Relaxed structures: RhSi

Films of RhSi with (001) faces were cut to different thicknesses. Each has the bulk's composition, and bare surfaces. The in-plane lattice was held at the bulk's, and all atoms relaxed.

The (001) surface of RhSi (P213), 4.7 Å film, relaxed in PBE (VASP):
8
Lattice="4.7177 0 0 0 4.7177 0 0 0 16.2801" pbc="T T F"
Si 3.017 3.16 6.694
Rh 0.72 3.91 6.673
Si 0.776 1.568 7.325
Rh 3.15 0.797 7.351
Rh 3.926 3.155 8.929
Si 1.583 3.927 8.955
Si 4.06 0.802 9.586
Rh 1.638 1.551 9.607

The (001) surface of RhSi (P213), 7.1 Å film, relaxed in PBE (VASP):
12
Lattice="4.7177 0 0 0 4.7177 0 0 0 18.6394" pbc="T T F"
Rh 0.74 3.914 6.64
Si 3.034 3.139 6.676
Si 0.776 1.565 7.293
Rh 3.124 0.775 7.425
Rh 3.964 3.09 8.938
Si 1.622 3.973 8.891
Si 3.981 0.744 9.748
Rh 1.605 1.628 9.702
Rh 0.765 3.943 11.215
Si 3.135 3.152 11.346
Rh 3.099 0.803 12
Si 0.675 1.579 11.963

The (001) surface of RhSi (P213), 9.4 Å film, relaxed in PBE (VASP):
16
Lattice="4.7177 0 0 0 4.7177 0 0 0 20.9988" pbc="T T F"
Rh 0.715 3.918 6.626
Si 3.014 3.14 6.664
Si 0.746 1.571 7.307
Rh 3.083 0.767 7.441
Rh 3.97 3.095 8.92
Si 1.604 3.981 8.883
Si 3.973 0.754 9.735
Rh 1.608 1.645 9.754
Rh 0.751 4.003 11.244
Si 3.103 3.113 11.264
Rh 3.106 0.736 12.079
Si 0.755 1.622 12.115
Rh 3.994 3.126 13.558
Si 1.613 3.93 13.692
Si 4.063 0.781 14.335
Rh 1.644 1.559 14.373
